Relaxed structures: BaTiO3

In BaTiO3, one O atom in 18 (site 1 of 2) was replaced by H, As or Br. All runs used one cell of 30 atoms, in which the atoms and the lattice relaxed.

H substituting for O (site 1 of 2) in BaTiO3 (P63/mmc), 1 in 18, spin-polarized, relaxed in r2SCAN:
{"group": "Amm2", "cell": {"a": 13.998, "b": 5.729, "c": 9.941}, "sites": [["Ba", "2a", 0, 0, 0.0042], ["Ba", "2b", 0.5, 0, 0.0012], ["Ba", "4c", 0.1602, 0, 0.333], ["Ba", "4c", 0.3493, 0, 0.6679], ["H", "2a", 0, 0, 0.5128], ["O", "2b", 0.5, 0, 0.4847], ["O", "4c", 0.1696, 0, 0.8312], ["O", "4c", 0.3279, 0, 0.1674], ["O", "4d", 0, 0.2214, 0.7316], ["O", "4e", 0.5, 0.2246, 0.2592], ["O", "8f", 0.1656, 0.249, 0.5792], ["O", "8f", 0.3303, 0.2479, 0.9189], ["Ti", "4c", 0.1009, 0, 0.6736], ["Ti", "4c", 0.253, 0, 0.0031], ["Ti", "4c", 0.4049, 0, 0.3355]]}

H substituting for O (site 1 of 2) in BaTiO3 (P63/mmc), 1 in 18, spin-polarized, relaxed in PBEsol (doubtful):
{"group": "Amm2", "cell": {"a": 13.898, "b": 5.687, "c": 9.871}, "sites": [["Ba", "2a", 0, 0, 0.0046], ["Ba", "2b", 0.5, 0, 0.0013], ["Ba", "4c", 0.1607, 0, 0.3332], ["Ba", "4c", 0.3496, 0, 0.668], ["H", "2a", 0, 0, 0.5128], ["O", "2b", 0.5, 0, 0.4867], ["O", "4c", 0.1702, 0, 0.8315], ["O", "4c", 0.3275, 0, 0.1679], ["O", "4d", 0, 0.2236, 0.7324], ["O", "4e", 0.5, 0.2271, 0.2579], ["O", "8f", 0.1652, 0.2493, 0.5782], ["O", "8f", 0.3304, 0.2477, 0.919], ["Ti", "4c", 0.1007, 0, 0.6735], ["Ti", "4c", 0.253, 0, 0.003], ["Ti", "4c", 0.4055, 0, 0.3356]]}

As substituting for O (site 1 of 2) in BaTiO3 (P63/mmc), 1 in 18, spin-polarized, relaxed in r2SCAN:
{"group": "Amm2", "cell": {"a": 14.391, "b": 5.778, "c": 10.016}, "sites": [["As", "2a", 0, 0, 0.4604], ["Ba", "2a", 0, 0, 0.006], ["Ba", "2b", 0.5, 0, 0.0014], ["Ba", "4c", 0.1839, 0, 0.3313], ["Ba", "4c", 0.3516, 0, 0.6702], ["O", "2b", 0.5, 0, 0.4836], ["O", "4c", 0.1697, 0, 0.8391], ["O", "4c", 0.3378, 0, 0.1625], ["O", "4d", 0, 0.2133, 0.7221], ["O", "4e", 0.5, 0.2222, 0.2616], ["O", "8f", 0.1787, 0.2437, 0.0897], ["O", "8f", 0.3344, 0.2497, 0.4157], ["Ti", "4c", 0.1007, 0, 0.6781], ["Ti", "4c", 0.2518, 0, 0.0113], ["Ti", "4c", 0.4074, 0, 0.3372]]}

As substituting for O (site 1 of 2) in BaTiO3 (P63/mmc), 1 in 18, spin-polarized, relaxed in PBEsol:
{"group": "Amm2", "cell": {"a": 14.312, "b": 5.723, "c": 9.922}, "sites": [["As", "2a", 0, 0, 0.4579], ["Ba", "2a", 0, 0, 0.0056], ["Ba", "2b", 0.5, 0, 0.0013], ["Ba", "4c", 0.1845, 0, 0.3309], ["Ba", "4c", 0.352, 0, 0.6695], ["O", "2b", 0.5, 0, 0.4853], ["O", "4c", 0.1697, 0, 0.8404], ["O", "4c", 0.3384, 0, 0.1635], ["O", "4d", 0, 0.2165, 0.723], ["O", "4e", 0.5, 0.2251, 0.2612], ["O", "8f", 0.1783, 0.245, 0.0901], ["O", "8f", 0.334, 0.2492, 0.9162], ["Ti", "4c", 0.101, 0, 0.6779], ["Ti", "4c", 0.2518, 0, 0.0095], ["Ti", "4c", 0.4075, 0, 0.3364]]}

Br substituting for O (site 1 of 2) in BaTiO3 (P63/mmc), 1 in 18, relaxed in r2SCAN:
{"group": "Amm2", "cell": {"a": 14.331, "b": 5.792, "c": 10.069}, "sites": [["Ba", "2a", 0, 0, 0.0166], ["Ba", "2b", 0.5, 0, 0.0016], ["Ba", "4c", 0.1865, 0, 0.3293], ["Ba", "4c", 0.3517, 0, 0.6687], ["Br", "2a", 0, 0, 0.4489], ["O", "2b", 0.5, 0, 0.4867], ["O", "4c", 0.167, 0, 0.8398], ["O", "4c", 0.3359, 0, 0.1648], ["O", "4d", 0, 0.2091, 0.7148], ["O", "4e", 0.5, 0.2248, 0.2619], ["O", "8f", 0.1757, 0.2493, 0.0901], ["O", "8f", 0.3331, 0.2467, 0.9182], ["Ti", "4c", 0.1042, 0, 0.6814], ["Ti", "4c", 0.2557, 0, 0.0088], ["Ti", "4c", 0.4096, 0, 0.337]]}

Br substituting for O (site 1 of 2) in BaTiO3 (P63/mmc), 1 in 18, relaxed in PBEsol:
{"group": "Amm2", "cell": {"a": 14.24, "b": 5.745, "c": 9.977}, "sites": [["Ba", "2a", 0, 0, 0.0174], ["Ba", "2b", 0.5, 0, 0.0011], ["Ba", "4c", 0.1865, 0, 0.3292], ["Ba", "4c", 0.3523, 0, 0.6679], ["Br", "2a", 0, 0, 0.4494], ["O", "2b", 0.5, 0, 0.4874], ["O", "4c", 0.1675, 0, 0.8417], ["O", "4c", 0.3362, 0, 0.1651], ["O", "4d", 0, 0.2114, 0.7162], ["O", "4e", 0.5, 0.2271, 0.2607], ["O", "8f", 0.1755, 0.2494, 0.0905], ["O", "8f", 0.333, 0.2469, 0.9179], ["Ti", "4c", 0.1041, 0, 0.6815], ["Ti", "4c", 0.2551, 0, 0.0074], ["Ti", "4c", 0.4093, 0, 0.3359]]}
